Relaxed structures from a DFT study of B on O's site in LiTaO3 (R3c)

They can include metastable forms and reference structures, such as a clean host or a free molecule. Learned potentials proposed many of the starting structures, and made any amorphous part.

A periodic cell (BLi16O47Ta16, charge +4, net moment 1 μB), relaxed in DD-RSH-CAM:
80
Lattice="5.1374 -8.8982 0 -5.1374 -8.8982 0 -5.1374 -2.9661 -9.201" pbc="T T T"
Li -2.62 -16.298 -9.146
Li -5.224 -11.881 -9.093
Ta -2.727 -10.373 -8.748
Ta -5.188 -5.944 -8.522
Ta -5.123 -14.793 -8.421
Ta -7.698 -10.373 -8.419
Li -5.021 -17.745 -7.987
O -4.067 -16.098 -7.507
O -6.663 -11.662 -7.463
O -4.18 -10.58 -7.489
O -4.145 -7.279 -7.48
O -4.148 -19.494 -7.389
O -1.582 -15.025 -7.446
O -4.51 -13.287 -7.429
O -7.081 -8.844 -7.427
O -4.418 -4.475 -7.407
O -6.685 -15.113 -7.319
O -1.567 -11.297 -7.189
O -1.827 -9.013 -7.171
Li -7.488 -13.355 -6.909
Li -5.184 -8.944 -6.931
Li -2.596 -13.389 -6.764
B -1.436 -10.113 -6.486
Ta -2.585 -16.309 -6.162
Ta 0.213 -12.039 -6.225
Ta -5.097 -11.813 -6.155
Ta -2.751 -7.298 -6.204
O -0.799 -10.208 -5.299
O -3.14 -14.748 -5.158
O -0.976 -13.09 -5.178
O -5.733 -10.292 -5.175
O -3.614 -17.518 -5.094
O -6.149 -13.1 -5.147
O -3.499 -12.035 -5.131
O -3.554 -8.645 -5.094
O -6.132 -7.607 -5.078
O -3.191 -5.856 -5.124
O -3.471 -3.114 -5.082
Li -7.676 -10.298 -4.66
Li -0.061 -14.792 -4.556
Li -5.006 -14.632 -4.528
Li -2.667 -10.323 -4.298
Ta -2.547 -13.277 -3.867
Ta -5.131 -8.883 -3.877
Ta 0.033 -8.906 -3.781
Ta -2.52 -4.419 -3.831
Li -2.533 -16.271 -3.055
O -1.538 -14.578 -2.857
O -4.163 -13.571 -2.859
O 1.016 -10.221 -2.898
O -1.619 -9.122 -2.876
O 0.575 -7.342 -2.916
O -1.56 -5.742 -2.853
O -1.617 -18.016 -2.824
O 0.983 -13.554 -2.835
O -1.946 -11.799 -2.811
O -4.123 -10.142 -2.821
O -4.556 -7.398 -2.755
O -1.893 -2.932 -2.81
Li -5.046 -11.842 -2.373
Li -2.585 -7.458 -2.283
Li 0.009 -11.86 -2.223
Ta 0.027 -14.781 -1.595
Ta 2.602 -10.439 -1.586
Ta -0.078 -5.907 -1.577
Ta -2.559 -10.343 -1.5
Li -5.12 -8.807 -0.808
Li -2.543 -13.265 -0.692
O -3.599 -11.648 -0.577
O 1.542 -11.635 -0.573
O -3.163 -8.797 -0.58
O -0.994 -7.187 -0.552
O 1.612 -6.04 -0.551
O -0.646 -4.38 -0.572
O -0.61 -13.306 -0.503
O -0.963 -10.596 -0.491
O 1.914 -8.882 -0.537
O -0.948 -1.654 -0.517
O -1.001 -16.034 -0.447
O -3.58 -6.126 -0.444

A periodic cell (BLi16O47Ta16, charge +3), relaxed in DD-RSH-CAM:
80
Lattice="5.1374 -8.8982 0 -5.1374 -8.8982 0 -5.1374 -2.9661 -9.201" pbc="T T T"
Li -5.079 -11.909 -9.155
Li -2.549 -7.464 -9.147
Ta -5.178 -14.796 -8.46
Ta -7.556 -10.335 -8.542
Ta -5.109 -5.976 -8.523
Ta -2.615 -10.39 -8.438
Li -5.221 -17.664 -8.085
O -4.484 -4.352 -7.558
O -4.102 -16.101 -7.536
O -4.548 -13.276 -7.499
O -6.738 -11.662 -7.456
O -4.215 -10.621 -7.464
O -7.046 -8.813 -7.537
O -1.991 -8.817 -7.539
O -4.146 -7.184 -7.461
O -6.755 -15.065 -7.444
O -1.62 -14.969 -7.45
O -1.548 -11.595 -7.345
O -4.148 -19.248 -7.238
Li -2.671 -13.26 -6.877
Li -2.526 -4.476 -6.853
Li -5.118 -8.905 -6.833
Ta -2.516 -16.194 -6.294
Ta -0.007 -12.091 -6.206
Ta -5.179 -11.881 -6.144
Ta -2.559 -7.458 -6.14
B 0.763 -9.864 -5.983
O -3.647 -17.798 -5.369
O -3.214 -14.838 -5.166
O -6.17 -13.178 -5.173
O -3.538 -12.14 -5.174
O -5.76 -10.358 -5.157
O -3.623 -8.721 -5.194
O -6.145 -7.671 -5.19
O -3.177 -5.925 -5.164
O -3.527 -3.256 -5.18
O -1.026 -13.184 -5.125
O -0.962 -7.715 -5.131
Li -5.167 -14.848 -4.693
Li -5.12 -6.011 -4.552
Li -2.866 -10.412 -4.443
Li -2.485 -1.629 -4.415
Ta -5.204 -8.899 -3.869
Ta -2.616 -13.355 -3.83
Ta -0.024 -8.846 -3.774
Ta -2.586 -4.492 -3.849
O -1.668 -18.034 -2.887
O -4.242 -13.561 -2.854
O 0.926 -13.592 -2.857
O -2.001 -11.825 -2.894
O -4.144 -10.166 -2.873
O 0.987 -10.193 -2.905
O -1.646 -9.18 -2.929
O -4.559 -7.368 -2.9
O 0.652 -7.378 -2.879
O -1.983 -2.93 -2.899
O -1.609 -14.649 -2.844
O -1.57 -5.775 -2.85
Li -5.193 -11.803 -2.378
Li -2.631 -7.429 -2.386
Li -0.011 -11.858 -2.285
Li 2.563 -7.441 -2.223
Ta -0.037 -14.843 -1.611
Ta 0.012 -5.875 -1.574
Ta -2.6 -10.385 -1.537
Ta 2.546 -10.411 -1.548
O -3.586 -11.702 -0.578
O 1.519 -11.673 -0.6
O -0.964 -10.618 -0.595
O -3.194 -8.852 -0.563
O 1.985 -8.863 -0.557
O -0.987 -7.253 -0.586
O 1.594 -6.18 -0.579
O -0.948 -1.734 -0.608
O -0.992 -16.11 -0.506
O -0.606 -13.367 -0.503
O -3.583 -6.195 -0.509
O -0.652 -4.418 -0.545
Li -5.161 -8.933 -0.246
Li 2.469 -13.353 -0.097

A periodic cell (BLi16O47Ta16, charge +2, net moment 1 μB), relaxed in DD-RSH-CAM:
80
Lattice="5.1374 -8.8982 0 -5.1374 -8.8982 0 -5.1374 -2.9661 -9.201" pbc="T T T"
Li -5.129 -11.826 -9.192
Li 0.014 -11.791 -9.084
Ta -2.575 -10.371 -8.464
Ta -5.093 -5.941 -8.458
Ta -5.161 -14.805 -8.448
Ta -7.708 -10.371 -8.448
O -4.184 -19.499 -7.478
O -4.116 -16.113 -7.525
O -6.771 -15.058 -7.5
O -1.605 -15.086 -7.511
O -4.501 -13.304 -7.507
O -6.676 -11.671 -7.525
O -1.549 -11.632 -7.468
O -4.198 -10.614 -7.513
O -7.08 -8.859 -7.471
O -1.94 -8.862 -7.496
O -4.12 -7.271 -7.521
O -4.485 -4.461 -7.495
Li -5.119 -17.757 -7.108
Li -2.514 -13.333 -6.951
Li -5.14 -8.953 -6.881
Li -2.56 -4.417 -6.858
Ta -2.567 -16.349 -6.217
Ta -5.133 -11.866 -6.185
Ta -2.641 -7.423 -6.21
Ta -0.001 -11.902 -6.141
O -1.069 -13.31 -5.33
O -3.443 -3.229 -5.256
O -3.642 -17.624 -5.215
O -3.248 -14.822 -5.192
O -6.14 -13.152 -5.215
O -3.517 -12.095 -5.197
O -5.746 -10.338 -5.217
O -3.633 -8.699 -5.214
O -6.129 -7.658 -5.172
O -0.957 -7.648 -5.225
O -3.169 -5.916 -5.193
Li -7.715 -10.408 -4.658
Li -5.194 -14.699 -4.622
Li -2.816 -10.372 -4.584
Li -5.126 -5.956 -4.578
Ta -2.569 -13.458 -4.005
B -0.536 -11.135 -3.98
Ta -5.185 -8.909 -3.876
Ta -0.043 -8.668 -3.918
Ta -2.57 -4.434 -3.889
O -1.589 -11.699 -3.219
O 0.48 -10.483 -3.247
O -4.085 -10.208 -2.953
O -1.715 -18.077 -2.934
O -1.539 -14.607 -2.907
O 0.977 -13.617 -2.895
O -4.108 -13.531 -2.881
O -1.658 -9.009 -2.911
O -4.568 -7.401 -2.895
O 0.688 -7.366 -2.853
O -1.475 -5.707 -2.945
O -2.013 -2.883 -2.898
Li -5.041 -11.879 -2.36
Li -2.569 -7.323 -2.293
Li 2.596 -7.415 -2.217
Li 0.119 -12.025 -1.989
Ta 0 -14.85 -1.57
Ta -2.56 -10.279 -1.571
Ta 2.694 -10.4 -1.494
Ta 0.006 -5.87 -1.539
O -3.559 -11.64 -0.667
O -1.025 -16.128 -0.605
O -0.586 -13.288 -0.623
O 1.546 -11.642 -0.636
O -0.953 -10.61 -0.615
O 1.949 -8.864 -0.645
O -3.185 -8.848 -0.592
O -1.013 -7.17 -0.601
O -3.513 -6.176 -0.595
O 1.631 -6.139 -0.585
O -0.62 -4.348 -0.631
O -0.904 -1.646 -0.545
Li -2.529 -13.344 -0.072
Li 2.545 -13.328 -0.026

A periodic cell (BLi16O47Ta16, charge +1), relaxed in DD-RSH-CAM:
80
Lattice="5.1374 -8.8982 0 -5.1374 -8.8982 0 -5.1374 -2.9661 -9.201" pbc="T T T"
Li -2.565 -16.302 -9.194
Li -5.197 -11.901 -9.187
Ta -5.127 -14.821 -8.466
Ta -2.581 -10.593 -8.521
Ta -7.655 -10.383 -8.481
Ta -5.129 -6.026 -8.478
Li -4.981 -17.84 -8.009
O -4.142 -19.583 -7.57
O -1.584 -11.873 -7.625
O -4.457 -4.427 -7.627
O -4.077 -16.127 -7.545
O -6.745 -15.176 -7.482
O -1.578 -15.086 -7.469
O -4.54 -13.314 -7.472
O -6.65 -11.69 -7.511
O -7.074 -8.875 -7.467
O -4.029 -7.274 -7.524
O -4.148 -10.596 -7.443
Li -7.639 -13.371 -6.96
Li -2.579 -13.425 -6.873
O -1.573 -9.269 -6.924
Li -5.085 -8.884 -6.867
Ta 0.076 -12.027 -6.268
Ta -2.599 -16.338 -6.161
Ta -5.148 -11.849 -6.146
Ta -2.545 -7.341 -6.036
B -0.864 -9.913 -5.927
O -3.591 -17.595 -5.161
O -3.16 -14.764 -5.217
O -6.176 -13.144 -5.187
O -1.018 -13.118 -5.183
O -3.535 -12.077 -5.158
O -5.765 -10.328 -5.179
O -3.615 -8.661 -5.156
O -6.105 -7.638 -5.162
O -3.259 -5.836 -5.185
O -3.525 -3.143 -5.166
O -1.008 -7.375 -5.01
Li -0.065 -14.825 -4.59
Li 2.51 -10.368 -4.622
Li -5.091 -14.75 -4.525
Li -2.794 -10.351 -4.388
Ta -2.583 -13.324 -3.872
Ta -5.183 -8.88 -3.861
Ta -0.029 -8.856 -3.878
Ta -2.563 -4.442 -3.849
O -1.654 -17.985 -2.857
O -1.56 -14.632 -2.886
O -4.184 -13.549 -2.878
O 0.935 -13.546 -2.861
O -1.943 -11.806 -2.911
O -4.139 -10.177 -2.901
O 0.976 -10.187 -2.933
O -1.64 -9.17 -2.93
O -4.538 -7.368 -2.855
O 0.627 -7.275 -2.913
O -1.952 -2.892 -2.912
O -1.584 -5.68 -2.835
Li -2.595 -16.291 -2.394
Li -0.01 -11.821 -2.303
Li -2.546 -7.438 -2.304
Li 0.012 -2.96 -2.259
Ta 0.003 -14.812 -1.611
Ta -2.58 -10.386 -1.564
Ta 2.579 -10.433 -1.612
Ta 0.061 -5.959 -1.557
O -3.591 -11.695 -0.64
O 1.527 -11.668 -0.615
O -0.964 -10.635 -0.568
O 1.912 -8.868 -0.6
O -3.145 -8.837 -0.643
O -0.994 -7.242 -0.615
O -0.606 -4.416 -0.589
O -0.972 -1.76 -0.624
O -0.992 -16.036 -0.457
O -0.622 -13.345 -0.53
O 1.649 -6.151 -0.515
O -3.564 -6.134 -0.51
Li -2.593 -13.278 -0.073
Li -5.089 -8.957 -0.007

A periodic cell (BLi16O47Ta16, net moment 1 μB), relaxed in DD-RSH-CAM:
80
Lattice="5.1374 -8.8982 0 -5.1374 -8.8982 0 -5.1374 -2.9661 -9.201" pbc="T T T"
Li -0.006 -11.859 -8.989
Ta -5.155 -14.818 -8.466
Ta -2.576 -10.377 -8.468
Ta -5.125 -5.925 -8.484
Ta -7.772 -10.356 -8.426
O -1.655 -15.174 -7.613
O -4.152 -16.128 -7.504
O -6.76 -15.048 -7.48
O -4.506 -13.3 -7.526
O -6.698 -11.678 -7.531
O -4.197 -10.583 -7.493
O -7.089 -8.883 -7.456
O -1.931 -8.856 -7.506
O -4.102 -7.232 -7.53
O -4.521 -4.436 -7.518
O -4.205 -19.526 -7.426
O -1.57 -11.643 -7.445
Li -2.538 -13.419 -7.124
Li -5.122 -17.774 -6.971
Li -5.128 -8.885 -6.887
Li -2.638 -4.408 -6.849
Ta -2.6 -16.342 -6.189
Ta -5.188 -11.867 -6.218
Ta -2.573 -7.42 -6.189
Ta -0.152 -12.017 -6.012
O -1.027 -13.679 -5.555
O -3.661 -8.68 -5.252
O -3.651 -17.661 -5.236
O -3.236 -14.827 -5.222
O -6.149 -13.162 -5.23
O -3.56 -12.119 -5.234
O -5.741 -10.36 -5.182
O -0.966 -7.811 -5.209
O -6.138 -7.683 -5.176
O -3.14 -5.926 -5.177
O -3.511 -3.261 -5.186
Li -2.974 -10.347 -4.81
Li 2.511 -10.425 -4.627
Li -5.076 -6.076 -4.609
Li -5.085 -14.718 -4.512
B -1.061 -11.328 -4.202
Ta -2.399 -13.345 -4.139
Ta -5.169 -8.884 -3.855
Ta -2.549 -4.417 -3.875
Ta 0.027 -8.854 -3.809
O -1.448 -14.53 -2.955
O -1.764 -11.613 -3.049
O -1.469 -5.727 -2.957
O -1.62 -17.987 -2.864
O -4.051 -13.604 -2.94
O -4.071 -10.177 -2.95
O 1.058 -10.163 -2.867
O -4.521 -7.354 -2.919
O 0.687 -7.381 -2.892
O -1.913 -2.896 -2.903
O 1.028 -13.563 -2.837
O -1.584 -9.026 -2.804
Li -5.017 -11.924 -2.383
Li -2.531 -16.231 -2.269
Li -2.487 -7.313 -2.238
Li 0.182 -11.874 -2.107
Ta 0.005 -14.817 -1.574
Ta 2.604 -10.368 -1.556
Ta 0.057 -5.866 -1.61
Ta -2.584 -10.272 -1.534
O -3.551 -11.652 -0.654
O -0.568 -4.344 -0.684
O -1.016 -16.094 -0.609
O -0.609 -13.265 -0.627
O 1.558 -11.655 -0.601
O -0.96 -10.591 -0.588
O 1.97 -8.854 -0.57
O -3.224 -8.818 -0.58
O -1.019 -7.14 -0.618
O 1.656 -6.154 -0.594
O -3.52 -6.142 -0.566
O -0.938 -1.667 -0.554
Li -2.567 -13.345 -0.041
Li -0.03 -8.821 -0.046
Li -2.516 -4.415 -0.017

A periodic cell (BLi16O47Ta16, charge -1), relaxed in DD-RSH-CAM:
80
Lattice="5.1374 -8.8982 0 -5.1374 -8.8982 0 -5.1374 -2.9661 -9.201" pbc="T T T"
Li -0.002 -11.872 -8.895
Ta -5.16 -14.812 -8.481
Ta -2.572 -10.389 -8.472
Ta -5.119 -5.909 -8.473
Ta -7.789 -10.338 -8.436
O -1.655 -15.156 -7.607
O -4.153 -16.122 -7.508
O -6.756 -15.061 -7.486
O -4.512 -13.3 -7.533
O -6.721 -11.673 -7.539
O -4.212 -10.583 -7.5
O -7.093 -8.868 -7.471
O -1.938 -8.858 -7.516
O -4.111 -7.236 -7.524
O -4.514 -4.436 -7.523
O -4.213 -19.49 -7.427
O -1.602 -11.638 -7.439
Li -2.539 -13.413 -7.121
Li -5.128 -17.769 -6.979
Li -5.142 -8.886 -6.904
Li -2.682 -4.369 -6.824
Ta -2.605 -16.323 -6.181
Ta -5.211 -11.873 -6.234
Ta -2.574 -7.419 -6.195
Ta -0.19 -11.992 -5.911
O -1.037 -13.667 -5.566
O -3.649 -8.701 -5.263
O -3.648 -17.656 -5.24
O -3.214 -14.818 -5.217
O -6.157 -13.187 -5.25
O -3.625 -12.144 -5.222
O -5.761 -10.364 -5.193
O -0.971 -7.814 -5.216
O -6.135 -7.682 -5.188
O -3.156 -5.944 -5.171
O -3.46 -3.258 -5.19
Li -2.911 -10.404 -4.977
Li 2.501 -10.428 -4.632
Li -5.1 -6.081 -4.603
Li -5.041 -14.672 -4.48
B -1.065 -11.348 -4.153
Ta -2.362 -13.273 -4.142
Ta -5.155 -8.898 -3.87
Ta -2.551 -4.41 -3.894
Ta 0.012 -8.863 -3.814
O -1.442 -14.52 -2.962
O -1.788 -11.597 -2.974
O -1.458 -5.724 -2.966
O -1.599 -17.987 -2.861
O -4.055 -13.583 -2.925
O -4.084 -10.177 -2.939
O 1.083 -10.134 -2.856
O -4.526 -7.36 -2.931
O 0.68 -7.384 -2.905
O -1.905 -2.904 -2.895
O 1.041 -13.567 -2.836
O -1.576 -9.01 -2.784
Li -5.011 -11.931 -2.369
Li -2.547 -16.225 -2.276
Li 0.188 -11.872 -2.191
Li -2.455 -7.295 -2.212
Ta -0.012 -14.817 -1.596
Ta 2.613 -10.368 -1.563
Ta 0.062 -5.843 -1.62
Ta -2.586 -10.284 -1.536
O -0.577 -4.347 -0.677
O -1.02 -16.092 -0.615
O -0.607 -13.271 -0.627
O -3.552 -11.653 -0.643
O 1.558 -11.652 -0.611
O -0.966 -10.572 -0.564
O 1.971 -8.855 -0.575
O -3.232 -8.815 -0.578
O -1.02 -7.132 -0.631
O 1.651 -6.153 -0.601
O -3.525 -6.14 -0.58
O -0.932 -1.663 -0.549
Li -0.043 -8.789 -0.051
Li -2.574 -13.363 -0.036
Li -2.511 -4.415 -0.005

A periodic cell (BLi16O47Ta16, charge -2, net moment 1 μB), relaxed in DD-RSH-CAM:
80
Lattice="5.1374 -8.8982 0 -5.1374 -8.8982 0 -5.1374 -2.9661 -9.201" pbc="T T T"
Li 0.023 -11.88 -8.894
Ta -5.141 -14.827 -8.48
Ta -2.578 -10.372 -8.53
Ta -5.119 -5.914 -8.484
Ta -7.775 -10.321 -8.435
O -1.646 -15.14 -7.589
O -4.148 -16.118 -7.49
O -6.755 -15.054 -7.478
O -4.518 -13.301 -7.525
O -6.719 -11.667 -7.512
O -7.069 -8.852 -7.47
O -1.955 -8.874 -7.466
O -4.103 -7.226 -7.5
O -4.551 -4.414 -7.498
O -4.199 -19.471 -7.402
O -1.616 -11.564 -7.361
O -4.174 -10.573 -7.446
Li -5.13 -17.761 -6.953
Li -2.518 -13.411 -7.049
Li -5.133 -8.861 -6.901
Li -2.71 -4.376 -6.845
Ta -5.225 -11.889 -6.226
Ta -2.569 -7.398 -6.18
Ta -2.585 -16.336 -6.147
Ta -0.158 -11.872 -5.906
Li -2.716 -10.444 -5.728
O -1.018 -13.568 -5.488
O -3.582 -12.143 -5.273
O -3.59 -17.624 -5.21
O -3.194 -14.804 -5.205
O -6.147 -13.19 -5.219
O -5.751 -10.373 -5.17
O -3.623 -8.719 -5.248
O -0.969 -7.771 -5.212
O -6.098 -7.678 -5.18
O -3.171 -5.916 -5.162
O -3.461 -3.225 -5.165
Li 2.543 -10.378 -4.592
Li -5.113 -6.056 -4.629
Li 0.087 -6.026 -4.507
Ta -2.401 -13.237 -4.113
B -1.127 -11.203 -4.149
Ta -0.107 -9.13 -3.951
Ta -5.097 -8.938 -3.86
Ta -2.555 -4.403 -3.874
O -1.461 -14.534 -2.954
O -1.849 -11.625 -2.955
O -1.593 -17.985 -2.88
O -4.051 -13.584 -2.928
O -4.508 -7.361 -2.92
O 0.587 -7.384 -2.893
O -1.52 -5.712 -2.919
O -1.89 -2.907 -2.874
O 1.014 -13.546 -2.837
O -4.161 -10.191 -2.818
O 1.117 -10.122 -2.825
O -1.665 -9.018 -2.723
Li -2.618 -16.271 -2.556
Li -5.013 -11.97 -2.255
Li 0.154 -11.824 -2.199
Li -2.486 -7.318 -2.234
Ta 0.074 -5.948 -1.687
Ta -0.018 -14.821 -1.605
Ta 2.618 -10.364 -1.573
Ta -2.587 -10.244 -1.522
O -0.539 -4.355 -0.68
O -0.99 -16.1 -0.58
O -0.616 -13.283 -0.614
O -3.539 -11.658 -0.602
O 1.569 -11.655 -0.599
O -0.952 -10.585 -0.561
O -1.033 -7.143 -0.581
O -3.529 -6.128 -0.575
O 1.657 -6.146 -0.581
O 1.968 -8.87 -0.536
O -3.256 -8.811 -0.514
O -0.927 -1.649 -0.537
Li -0.045 -8.835 -0.129
Li -2.602 -13.324 -0.035
Li -2.446 -4.422 -0.019

A periodic cell (BLi16O47Ta16, charge -3), relaxed in DD-RSH-CAM:
80
Lattice="5.1374 -8.8982 0 -5.1374 -8.8982 0 -5.1374 -2.9661 -9.201" pbc="T T T"
Li -2.599 -7.504 -9.167
Li -5.12 -3.122 -9.147
Ta -5.158 -14.815 -8.453
Ta -7.649 -10.392 -8.507
Ta -5.074 -5.999 -8.465
Ta -2.428 -10.444 -8.319
O -1.944 -8.632 -7.75
O -1.506 -11.999 -7.739
O -4.139 -19.586 -7.596
O -4.493 -4.46 -7.573
O -4.117 -16.132 -7.517
O -1.616 -15.103 -7.524
O -4.488 -13.299 -7.491
O -6.637 -11.66 -7.512
O -7.071 -8.879 -7.49
O -6.7 -15.039 -7.422
O -4.083 -10.599 -7.422
O -4.096 -7.232 -7.448
Li -4.965 -17.885 -7.285
Li -2.515 -13.457 -6.927
Li -5.074 -8.854 -6.838
Li -2.702 -4.563 -6.804
Ta -2.569 -16.318 -6.177
Ta -5.143 -11.871 -6.154
Ta -0.127 -11.726 -6.229
Ta -2.353 -7.625 -6.107
B -1.102 -9.978 -5.72
O -3.541 -17.578 -5.192
O -3.169 -14.779 -5.224
O -1.06 -13.168 -5.213
O -6.157 -13.119 -5.185
O -5.741 -10.318 -5.206
O -3.654 -8.642 -5.164
O -6.082 -7.609 -5.191
O -3.134 -5.926 -5.204
O -3.593 -3.209 -5.203
O -3.571 -12.107 -5.129
O -0.887 -7.278 -4.972
Li -5.06 -5.916 -4.836
Li 2.432 -10.47 -4.508
Li -5.064 -14.707 -4.439
Li -2.787 -10.392 -4.427
Ta -0.142 -8.968 -4.135
Ta -2.513 -13.357 -3.885
Ta -5.178 -8.873 -3.85
Ta -2.629 -4.49 -3.928
O -2.017 -2.896 -2.963
O -1.645 -17.971 -2.886
O -4.177 -13.585 -2.914
O 0.902 -13.578 -2.903
O -1.945 -11.836 -2.883
O -4.148 -10.182 -2.903
O 0.992 -10.156 -2.946
O -1.658 -9.138 -2.87
O -4.518 -7.382 -2.859
O 0.606 -7.339 -2.87
O -1.582 -14.652 -2.84
O -1.598 -5.667 -2.84
Li 0.041 -11.817 -2.373
Li -2.506 -7.407 -2.318
Li -0.107 -3.015 -2.199
Li 2.459 -7.465 -2.147
Ta 0.002 -14.827 -1.57
Ta -2.546 -10.368 -1.581
Ta 2.53 -10.379 -1.609
Ta 0.091 -6.011 -1.617
O -0.955 -1.79 -0.703
O -0.588 -13.296 -0.591
O -3.541 -11.697 -0.611
O 1.544 -11.661 -0.61
O -0.938 -10.597 -0.57
O -3.178 -8.865 -0.616
O 2.003 -8.845 -0.573
O -1.005 -7.26 -0.611
O 1.645 -6.249 -0.564
O -3.503 -6.135 -0.583
O -0.56 -4.432 -0.606
O -0.947 -16.107 -0.516
Li 0.084 -8.879 -0.045
Li -2.488 -4.406 -0.035

A periodic cell (BLi16O47Ta16, charge +2, net moment 1 μB), relaxed in DD-RSH-CAM:
80
Lattice="5.1374 -8.8982 0 -5.1374 -8.8982 0 -5.1374 -2.9661 -9.201" pbc="T T T"
Li -5.086 -11.898 -9.159
Li -2.566 -7.483 -9.151
Ta -5.183 -14.8 -8.462
Ta -2.617 -10.417 -8.452
Ta -7.559 -10.337 -8.545
Ta -5.093 -5.931 -8.484
Li -5.229 -17.674 -8.071
O -4.529 -4.343 -7.574
O -4.111 -16.106 -7.533
O -1.631 -14.983 -7.458
O -4.537 -13.282 -7.505
O -6.742 -11.663 -7.452
O -4.226 -10.628 -7.479
O -7.043 -8.816 -7.535
O -1.993 -8.829 -7.547
O -4.147 -7.187 -7.459
O -6.762 -15.062 -7.448
O -1.566 -11.628 -7.439
O -4.172 -19.21 -7.263
Li -2.627 -13.254 -6.896
Li -5.111 -8.909 -6.857
Li -2.587 -4.461 -6.834
Ta -2.519 -16.203 -6.293
Ta -0.01 -11.973 -6.164
Ta -5.172 -11.896 -6.147
Ta -2.554 -7.47 -6.146
B 0.767 -9.862 -5.973
O -3.627 -17.8 -5.361
O -3.203 -14.837 -5.167
O -6.127 -13.202 -5.168
O -3.527 -12.129 -5.183
O -5.758 -10.37 -5.158
O -3.618 -8.737 -5.201
O -6.137 -7.67 -5.194
O -3.174 -5.963 -5.151
O -3.449 -3.326 -5.186
O -1.002 -13.147 -5.069
O -0.955 -7.698 -5.134
Li -5.116 -5.986 -4.577
Li -0.022 -5.958 -4.629
Li -2.843 -10.414 -4.454
Li -2.494 -1.663 -4.434
Ta -5.203 -8.902 -3.879
Ta -2.588 -4.485 -3.872
Ta -2.578 -13.348 -3.85
Ta -0.032 -8.854 -3.781
O -1.667 -18.032 -2.895
O -4.229 -13.56 -2.866
O 0.939 -13.595 -2.851
O -2.005 -11.818 -2.873
O -4.145 -10.169 -2.876
O 0.977 -10.214 -2.925
O -1.651 -9.167 -2.922
O -4.553 -7.375 -2.905
O 0.655 -7.388 -2.901
O -1.551 -5.794 -2.864
O -1.969 -2.932 -2.893
O -1.601 -14.651 -2.846
Li -2.613 -7.411 -2.391
Li -0.012 -11.868 -2.278
Li -5.189 -11.818 -2.343
Li 2.546 -7.436 -2.219
Ta -0.029 -14.851 -1.614
Ta 2.548 -10.417 -1.562
Ta 0.007 -5.848 -1.585
Ta -2.609 -10.38 -1.535
O -3.587 -11.698 -0.579
O 1.512 -11.674 -0.608
O -0.97 -10.613 -0.589
O -3.209 -8.851 -0.555
O 1.963 -8.86 -0.599
O -0.994 -7.252 -0.586
O 1.597 -6.181 -0.603
O -0.647 -4.409 -0.557
O -0.958 -1.736 -0.615
O -0.987 -16.111 -0.519
O -0.609 -13.37 -0.505
O -3.57 -6.184 -0.522
Li -5.19 -8.944 -0.152
Li 2.494 -13.343 -0.106

A periodic cell (BLi16O47Ta16, charge +4, net moment 1 μB), relaxed in HSE06:
80
Lattice="5.1374 -8.8982 0 -5.1374 -8.8982 0 -5.1374 -2.9661 -9.201" pbc="T T T"
Li -5.081 -11.931 -9.09
Li -2.559 -7.46 -9.141
Ta -7.632 -10.526 -8.752
Ta -5.104 -5.969 -8.524
Ta -5.158 -14.827 -8.415
Ta -2.618 -10.384 -8.418
Li -5.236 -17.726 -7.985
O -4.534 -13.285 -7.468
O -6.734 -11.691 -7.493
O -1.993 -8.817 -7.512
O -4.462 -4.398 -7.476
O -4.168 -16.109 -7.387
O -6.796 -15.043 -7.429
O -1.63 -14.915 -7.414
O -4.237 -10.591 -7.429
O -4.19 -7.22 -7.445
O -1.555 -11.572 -7.306
O -4.129 -19.315 -7.184
O -7.386 -9.057 -7.196
Li -7.653 -13.361 -6.914
Li -2.665 -13.156 -6.9
Li -5.113 -8.899 -6.763
B -3.355 -18.429 -6.492
Ta -2.521 -16.036 -6.227
Ta -0.005 -12.067 -6.199
Ta -5.205 -11.861 -6.152
Ta -2.572 -7.441 -6.161
O -3.583 -17.832 -5.293
O -6.191 -13.184 -5.17
O -3.549 -12.108 -5.151
O -3.635 -8.708 -5.158
O -6.15 -7.634 -5.177
O -3.289 -14.794 -5.086
O -1.025 -13.197 -5.126
O -5.829 -10.36 -5.135
O -0.99 -7.71 -5.105
O -3.208 -5.951 -5.09
O -3.561 -3.179 -5.096
Li -0.088 -5.956 -4.646
Li -2.78 -10.368 -4.527
Li -5.143 -6.001 -4.546
Li 2.575 -10.494 -4.292
Ta -5.214 -8.918 -3.866
Ta -2.588 -4.454 -3.873
Ta -2.616 -13.317 -3.833
Ta -0.009 -8.873 -3.798
Li -2.62 -7.415 -3.051
O -1.926 -11.828 -2.859
O -4.15 -10.18 -2.863
O 0.996 -10.202 -2.881
O -1.639 -9.174 -2.925
O -4.572 -7.392 -2.859
O 0.648 -7.366 -2.898
O -1.661 -18.02 -2.808
O -1.607 -14.635 -2.84
O 0.965 -13.579 -2.762
O -4.231 -13.506 -2.813
O -1.577 -5.753 -2.823
O -1.982 -2.95 -2.822
Li -5.201 -11.798 -2.356
Li 0.042 -11.857 -2.27
Li 2.557 -7.413 -2.214
Ta -0.06 -14.837 -1.594
Ta -2.55 -10.464 -1.583
Ta 0.033 -5.873 -1.589
Ta 2.522 -10.398 -1.498
Li -2.655 -4.483 -0.808
Li -5.225 -8.917 -0.686
O -3.582 -11.728 -0.573
O 1.501 -11.702 -0.569
O -0.973 -10.598 -0.554
O -3.295 -8.932 -0.555
O 1.61 -6.175 -0.574
O -0.954 -1.731 -0.575
O -1.012 -16.127 -0.5
O -0.625 -13.375 -0.459
O 1.939 -8.877 -0.497
O -0.957 -7.272 -0.547
O -0.682 -4.453 -0.506
O -3.585 -6.185 -0.45
